KRbCd2Sb2Cl12 (C2)

This crystal was built from RbCdIrCl6 (P312) by replacing 50% of the Rb by K in an ordered pattern, then replacing Ir by Sb.

The geometry is from r2SCAN (VASP, 450 eV cutoff) under symmetry constraints. Single-point runs followed with the hybrid HSE06 (VASP). Values from PBEsol (VASP) follow a separate relaxation.

Computing times, on virtual CPUs of a shared Intel Xeon server
Method | k-points | One run
r2SCAN (VASP) | 5×5×5 | not given
r2SCAN (GPAW) | 5×5×5 | 23 min on 8 CPUs
PBEsol (VASP) | 5×5×5 | not given
SCAN (VASP) | 5×5×5 | not given
mTASK (VASP) | 5×5×5 | not given
HSE06 (VASP) | 3×3×3 | not given
One run is the wall time to compute the 18-atom cell from scratch, at fixed geometry with those k-points, plus any analysis of its bands, orbitals and charges, which differs between methods.

Spin-orbit coupling is left out of the properties listed below, though the crystal holds Sb.

Property | r2SCAN | HSE06 | PBEsol
Band gap (eV) | 3.79 | 4.34 | 3.40
Formation energy (eV/atom) | −1.398 | n/a | −1.241
Volume per atom (Å³) | 31.74 | n/a | 31.36

In r2SCAN the gap is direct; the valence edge is mainly Cl p and Sb s; the conduction edge is mainly Sb p and Cl p.

At 0 K, the machine-learned potential PET-OMat-S finds no imaginary vibration in a supercell of 36 atoms.

The crystal is monoclinic (C2). Its primitive cell in fractional coordinates:
a, b, c = 6.884, 9.79, 9.78 Å; α, β, γ = 89.75°, 69.48°, 110.67°
Cl 0.9979 0.4459 0.8305
Cl 0.0042 0.9655 0.3212
Cl 0.6389 0.144 0.1444
Cl 0.6136 0.6337 0.6391
Cl 0.3684 0.323 0.9572
Cl 0.3705 0.831 0.4507
Cl 0.381 0.3609 0.3663
Cl 0.3607 0.8556 0.856
Cl 0.0099 0.5493 0.169
Cl 0.9973 0.0428 0.677
Cl 0.6402 0.6788 0.0345
Cl 0.6176 0.1695 0.5541
K 0.0013 0.0013 0.9987
Rb 0.9987 0.4987 0.5013
Cd 0.3386 0.582 0.9149
Cd 0.3285 0.0851 0.418
Sb 0.6709 0.4162 0.0835
Sb 0.6619 0.9165 0.5838